Trigonal Cd2Zn3S3Te2 from first principles

The starting structure is that of ZnS (R3m), with 2/5 of the Zn replaced by Cd and 2/5 of the S replaced by Te in one ordered arrangement.

How was it computed?
VASP relaxed the cell in PBEsol, with PBE PAW potentials (S, Zn, Cd, Te), a 450 eV cutoff, Gaussian smearing of 0.02 eV. A copy was also relaxed with the machine-learned potential SevenNet-l3i5.

Computing times, on virtual CPUs of a shared server
Method | k-points | One run
PBEsol (VASP) | 7×7×7 | 3.2 min on 2 CPUs
SevenNet-l3i5 | n/a | under 1 s on 1 CPU
One run is the wall time to compute the 10-atom cell from scratch, at fixed geometry with those k-points, plus any analysis of its bands, orbitals and charges, which differs between methods.

The formation energy's elemental references include the S8 molecule.

Where are the atoms?
data_Cd2Zn3S3Te2
_symmetry_space_group_name_H-M 'R3m'
_symmetry_Int_Tables_number 160
_cell_length_a 4.098
_cell_length_b 4.098
_cell_length_c 51.087
_cell_angle_alpha 90
_cell_angle_beta 90
_cell_angle_gamma 120
loop_
_atom_site_label
_atom_site_fract_x
_atom_site_fract_y
_atom_site_fract_z
S1 0 0 0.9161
S2 0 0 0.7792
S3 0 0 0.055
Zn1 0 0 0.2616
Zn2 0 0 0.8709
Zn3 0 0 0.7339
Cd1 0 0 0.4631
Cd2 0 0 0.0062
Te1 0 0 0.313
Te2 0 0 0.5177

What does the calculation predict?
Property | PBEsol | SevenNet-l3i5
Formation energy (eV/atom) | −0.509 | −0.551
Volume per atom (Å³) | 24.76 | 26.27
Bulk modulus (GPa) | 56 | 49
Shear modulus (GPa) | 17 | 16
Highest TO phonon at Γ (cm⁻¹) | 322 | 305

It has no band gap in PBEsol. The force field Stillinger-Weber disagrees on the highest TO phonon at Γ, giving 437 cm⁻¹.

What is known of its stability?
At 0 K, PBEsol finds no imaginary vibration at the zone centre.